Relaxed structures: AgInGeO4

In AgInGeO4, every Ag atom was replaced by Na, Cu or Au. Each began in the structure of AgInGeO4, and the atoms and the lattice relaxed within its symmetry.

AgInGeO4 (I-4), relaxed in PBEsol:
{"group": "I-4", "cell": {"a": 5.399, "c": 7.785}, "sites": [["Ag", "2a", 0, 0, 0], ["Ge", "2d", 0, 0.5, 0.75], ["In", "2b", 0, 0, 0.5], ["O", "8g", 0.1722, 0.2851, 0.6278]]}

AgInGeO4 (I-4), relaxed in HSE06:
{"group": "I-4", "cell": {"a": 5.399, "c": 8.043}, "sites": [["Ag", "2a", 0, 0, 0], ["Ge", "2d", 0, 0.5, 0.75], ["In", "2b", 0, 0, 0.5], ["O", "8g", 0.1608, 0.284, 0.6288]]}

NaInGeO4 (I-4), relaxed in r2SCAN:
{"group": "I-4", "cell": {"a": 5.373, "c": 7.792}, "sites": [["Ge", "2d", 0, 0.5, 0.75], ["In", "2b", 0, 0, 0.5], ["Na", "2a", 0, 0, 0], ["O", "8g", 0.172, 0.2863, 0.6281]]}

NaInGeO4 (I-4), relaxed in HSE06:
{"group": "I-4", "cell": {"a": 5.358, "c": 7.968}, "sites": [["Ge", "2d", 0, 0.5, 0.75], ["In", "2b", 0, 0, 0.5], ["Na", "2a", 0, 0, 0], ["O", "8g", 0.1671, 0.2858, 0.6281]]}

CuInGeO4 (I-4), relaxed in r2SCAN:
{"group": "I-4", "cell": {"a": 5.157, "c": 7.698}, "sites": [["Cu", "2a", 0, 0, 0], ["Ge", "2d", 0, 0.5, 0.75], ["In", "2b", 0, 0, 0.5], ["O", "8g", 0.1989, 0.2992, 0.6216]]}

CuInGeO4 (I-4), relaxed in HSE06:
{"group": "I-4", "cell": {"a": 5.095, "c": 8.09}, "sites": [["Cu", "2a", 0, 0, 0], ["Ge", "2d", 0, 0.5, 0.75], ["In", "2b", 0, 0, 0.5], ["O", "8g", 0.1912, 0.2935, 0.6254]]}

AuInGeO4 (I-4), held on the lattice of AgInGeO4, relaxed in PBEsol:
{"group": "I-4", "cell": {"a": 5.399, "c": 7.785}, "sites": [["Au", "2a", 0, 0, 0], ["Ge", "2d", 0, 0.5, 0.75], ["In", "2b", 0, 0, 0.5], ["O", "8g", 0.1722, 0.2862, 0.6265]]}

AuInGeO4 (I-4), held on the lattice of AgInGeO4, relaxed in r2SCAN:
{"group": "I-4", "cell": {"a": 5.429, "c": 7.789}, "sites": [["Au", "2a", 0, 0, 0], ["Ge", "2d", 0, 0.5, 0.75], ["In", "2b", 0, 0, 0.5], ["O", "8g", 0.1654, 0.2859, 0.627]]}

AuInGeO4 (I-4), held on the lattice of AgInGeO4, relaxed in HSE06:
{"group": "I-4", "cell": {"a": 5.399, "c": 8.043}, "sites": [["Au", "2a", 0, 0, 0], ["Ge", "2d", 0, 0.5, 0.75], ["In", "2b", 0, 0, 0.5], ["O", "8g", 0.1604, 0.2849, 0.6278]]}
